Computed properties of MgNiGa (I4mm)

MgNiGa was modelled from MgRuGa (I4mm) by replacing Ru by Ni.

PBEsol: plane-wave DFT (our DFT code), gave the structure
HSE06: hybrid DFT (our DFT code), relaxed for itself
HISS: hybrid DFT (our DFT code), relaxed for itself
LDA: plane-wave DFT (GPAW), relaxed for itself

Computing times, on virtual CPUs of a shared AMD EPYC server
Method | k-points | One run
PBEsol (our DFT code) | 11×11×11 | 20 s on 1 CPU
LDA (GPAW) | 11×11×11 | not given
rMGGAC (VASP) | 11×11×11 | not given
r2SCAN (VASP) | 11×11×11 | not given
HSE06 (our DFT code) | 9×9×9 | 53 s on 2 CPUs
HISS (our DFT code) | 9×9×9 | 57 s on 2 CPUs
RPA@r2SCAN (VASP) | n/a | not given
PBEsol+DMFT (w2dynamics) | 20×20×20 | not given
One run is the wall time to compute the 3-atom cell from scratch, at fixed geometry with those k-points, plus any analysis of its bands, orbitals and charges, which differs between methods. The RPA's time for a cell covers about twenty starts of its program, on the primitive cell and several k-meshes, which count as one run. DMFT's k-points and times are for primitive cells, which can have fewer atoms, and one run covers its bands and all the iterations of its loop.

The properties listed below are for a state with no moment on Ni. HSE06 tends to make a metal's bands too wide and its moments too large, so a GGA is often nearer to measurement. HISS tends to make a metal's bands too wide and its moments too large, so a GGA is often nearer to measurement. HISS is a doubly range-separated hybrid on PBE, with exact exchange only at middle range. The density of states is a broadened average over interpolated bands, and can be 20% or more from the value at the Fermi level itself.

data_MgNiGa
_symmetry_space_group_name_H-M 'I4mm'
_symmetry_Int_Tables_number 107
_cell_length_a 3.075
_cell_length_b 3.075
_cell_length_c 9.116
_cell_angle_alpha 90
_cell_angle_beta 90
_cell_angle_gamma 90
loop_
_atom_site_label
_atom_site_fract_x
_atom_site_fract_y
_atom_site_fract_z
Mg1 0 0 0.0004
Ga1 0 0 0.2997
Ni1 0 0 0.678

Formation energy (eV/atom): PBEsol gives −0.286, HSE06 gives −0.311, LDA gives −0.306
Volume per atom (Å³): PBEsol gives 14.36, HSE06 gives 14.60, HISS gives 14.42, LDA gives 13.86
Bulk modulus (GPa): PBEsol gives 88, HSE06 gives 83, HISS gives 85
Density of states at E_F (states/eV per atom): PBEsol gives 0.38, HSE06 gives 0.26, HISS gives 0.25, LDA gives 0.36
Shear modulus (GPa): PBEsol gives 46, HSE06 gives 52, HISS gives 56
Debye temperature from elasticity (K): PBEsol gives 381, HSE06 gives 403, HISS gives 418
Highest phonon at Γ (cm⁻¹): PBEsol gives 303, HSE06 gives 306, HISS gives 313

It has no band gap in PBEsol, and the states at the Fermi level are mainly Ni d and Ga p. It has none in HSE06 or HISS either. The machine-learned potential SevenNet-0 has no result, as it relaxes the crystal to another structure. Dynamical mean-field theory (PBEsol+DMFT in w2dynamics; U = 8.5 eV and J = 0.93 eV on Ni d) describes the paramagnet at 600 K. Such results depend on U and J. The paramagnet is a Fermi liquid. It has a mass enhancement of 1.1 and no large unscreened d moment.

At 0 K, PBEsol finds no imaginary vibration at the zone centre. The RPA's numerical error is about 5 meV per atom in a crystal with a clear gap and 15 in one without, or at times three times that, so it doesn't resolve smaller differences. Its formation energies count from magnetic elements whose own energies can be 0.1 to 0.2 eV per atom off. In RPA@r2SCAN (VASP), at the PBEsol geometry and so with some strain energy, this crystal's formation energy from the elements is −0.265 eV/atom.